Relaxed structures: GdYBr6

Sheets with different numbers of (001) layers were taken from layered GdYBr6, stacked as in the bulk. Indices refer to the conventional cell of the ordered crystal (C2). Each sheet stands free in vacuum, and its atoms and in-plane lattice relaxed.

A sheet of GdYBr6 (C2), 1 layer, spin-polarized, relaxed in PBE+D3(BJ) (VASP):
8
Lattice="7.125 -0.0076 0 -3.5557 6.1744 0 0 0 16.2442" pbc="T T F"
Br 3.019 0.897 6.512
Br -0.726 3.108 6.512
Br 3.061 5.246 6.512
Gd 5.345 1.023 8.122
Y -1.776 5.144 8.122
Br 0.545 0.899 9.732
Br 4.295 3.102 9.732
Br 0.513 5.248 9.732

A sheet of GdYBr6 (C2), 2 layers, spin-polarized, relaxed in PBE+D3(BJ) (VASP):
16
Lattice="7.1095 -0.003 0 -3.5439 6.1633 0 0 0 22.6066" pbc="T T F"
Br 3.012 0.903 6.502
Br -0.715 3.099 6.503
Br 3.06 5.249 6.49
Gd 5.336 1.025 8.115
Y -1.769 5.137 8.106
Br 0.55 0.901 9.726
Br 4.249 3.103 9.69
Br 0.53 5.209 9.696
Br 5.235 1.052 12.91
Br 1.871 3.184 12.88
Br -1.739 5.044 12.917
Y 4.153 3.082 14.501
Gd 0.604 5.136 14.492
Br 3.096 1.048 16.104
Br -0.664 3.186 16.104
Br 2.917 5.002 16.116
